Crystal record: Ni6Au3Zn2Cu (C2/m)

This crystal was built from Ni2AuZn (P4/mmm) by replacing 33.3% of the Zn by Cu in an ordered pattern.

Method
We optimised the atoms and lattice with plane-wave PBEsol in our DFT code, keeping the symmetry. We then ran mBEEF (VASP) on the result. For comparison we relaxed it with the machine-learned potential PET-OMat-S and r2SCAN (our DFT code).

Computing times, on virtual CPUs of a shared AMD EPYC server
Method | k-points | One run
PBEsol (our DFT code) | 7×7×5 | 1.8 min on 2 CPUs
r2SCAN (our DFT code) | 7×7×5 | 96 s on 2 CPUs
mBEEF (VASP) | 7×7×5 | not given
HISS (our DFT code) | 7×7×5 | 7.1 min on 16 CPUs
HSE06 (our DFT code) | 7×7×5 | 4.7 min on 16 CPUs
PET-OMat-S | n/a | under 1 s on 1 CPU
PBEsol+DMFT (w2dynamics) | 8×8×6 | not given
One run is the wall time to compute the 12-atom cell from scratch, at fixed geometry with those k-points, plus any analysis of its bands, orbitals and charges, which differs between methods. DMFT's k-points and times are for primitive cells, which can have fewer atoms, and one run covers its bands and all the iterations of its loop.

mBEEF is a meta-GGA that was fitted to molecules, solids and adsorption together. The density of states is a broadened average over interpolated bands, and can be 20% or more from the value at the Fermi level itself. The spins were started parallel, and another order may lie lower.

Structure
{"space_group": "C2/m (No. 12)", "abc_angstrom": [8.923, 5.28, 6.386], "angles": [90, 92.03, 90], "sites": [["Ni", "8j", 0.4159, 0.251, 0.1679], ["Ni", "4f", 0.25, 0.25, 0.5], ["Cu", "2c", 0, 0, 0.5], ["Zn", "4i", 0.666, 0, 0.1651], ["Au", "4i", 0.1653, 0, 0.1681], ["Au", "2d", 0, 0.5, 0.5]]}

Properties
Property | PBEsol | PET-OMat-S | r2SCAN | mBEEF
Formation energy (eV/atom) | −0.051 | −0.052 | n/a | n/a
Spin moment per atom (μB) | 0.15 | n/a | 0.23 | 0.28
Volume per atom (Å³) | 12.53 | 13.08 | n/a | n/a
Bulk modulus (GPa) | 190 | 161 | n/a | n/a
Density of states within 0.4 eV of E_F (states/eV per atom) | 1.10 | n/a | 0.80 | 0.61
Shear modulus (GPa) | 64 | 50 | n/a | n/a

It has no band gap in PBEsol, and the states at the Fermi level are mainly Ni d. Dynamical mean-field theory (PBEsol+DMFT in w2dynamics; U = 8.5 eV and J = 0.93 eV on Ni d) describes the paramagnet at 600 K. Such results depend on U and J. The paramagnet is a Fermi liquid. It has a mass enhancement of 2.1 and no large unscreened d moment.

Stability
At 0 K, PBEsol finds no imaginary vibration at the zone centre. Its PBEsol energy of mixing from Ni2AuZn and Ni2AuCu in the P4/mmm structure is +7 meV/atom.